Relaxed structures: MgHfTiO5

A uniaxial stress strained MgHfTiO5 along [001]. Positive strain is tensile. Indices refer to the conventional cell of the ordered crystal (Amm2). The atoms and the rest of the lattice relaxed, so that the only stress is the imposed one.

MgHfTiO5 (Amm2), -1.2% uniaxial strain along [001], relaxed in PBEsol (VASP):
{"group": "Amm2", "cell": {"a": 10.186, "b": 3.873, "c": 9.86}, "sites": [["Hf", "4c", 0.1875, 0, 0.1382], ["Mg", "2a", 0, 0, 0.8106], ["Mg", "2b", 0.5, 0, 0.1972], ["O", "2a", 0, 0, 0.2241], ["O", "2b", 0.5, 0, 0.778], ["O", "4c", 0.1438, 0, 0.9445], ["O", "4c", 0.1914, 0, 0.6922], ["O", "4c", 0.321, 0, 0.3139], ["O", "4c", 0.37, 0, 0.0407], ["Ti", "4c", 0.3216, 0, 0.8654]]}

MgHfTiO5 (Amm2), -2.4% uniaxial strain along [001], relaxed in PBEsol (VASP):
{"group": "Amm2", "cell": {"a": 10.212, "b": 3.892, "c": 9.74}, "sites": [["Hf", "4c", 0.1873, 0, 0.1394], ["Mg", "2a", 0, 0, 0.8102], ["Mg", "2b", 0.5, 0, 0.1979], ["O", "2a", 0, 0, 0.2253], ["O", "2b", 0.5, 0, 0.7769], ["O", "4c", 0.1441, 0, 0.9439], ["O", "4c", 0.1915, 0, 0.6908], ["O", "4c", 0.3216, 0, 0.3149], ["O", "4c", 0.3699, 0, 0.0413], ["Ti", "4c", 0.322, 0, 0.8645]]}

MgHfTiO5 (Amm2), -3.6% uniaxial strain along [001], relaxed in PBEsol (VASP):
{"group": "Amm2", "cell": {"a": 10.24, "b": 3.912, "c": 9.621}, "sites": [["Hf", "4c", 0.1871, 0, 0.1406], ["Mg", "2a", 0, 0, 0.8098], ["Mg", "2b", 0.5, 0, 0.1988], ["O", "2a", 0, 0, 0.2265], ["O", "2b", 0.5, 0, 0.776], ["O", "4c", 0.1445, 0, 0.9432], ["O", "4c", 0.1917, 0, 0.689], ["O", "4c", 0.322, 0, 0.3161], ["O", "4c", 0.3698, 0, 0.0419], ["Ti", "4c", 0.3224, 0, 0.8636]]}

MgHfTiO5 (Amm2), -3.6% uniaxial strain along [001], other dimensions held, relaxed in PBEsol (VASP):
{"group": "Amm2", "cell": {"a": 10.161, "b": 3.854, "c": 9.621}, "sites": [["Hf", "4c", 0.1871, 0, 0.1392], ["Mg", "2a", 0, 0, 0.8092], ["Mg", "2b", 0.5, 0, 0.1984], ["O", "2a", 0, 0, 0.2266], ["O", "2b", 0.5, 0, 0.775], ["O", "4c", 0.1435, 0, 0.943], ["O", "4c", 0.1916, 0, 0.6907], ["O", "4c", 0.3222, 0, 0.3164], ["O", "4c", 0.3706, 0, 0.0421], ["Ti", "4c", 0.3225, 0, 0.864]]}
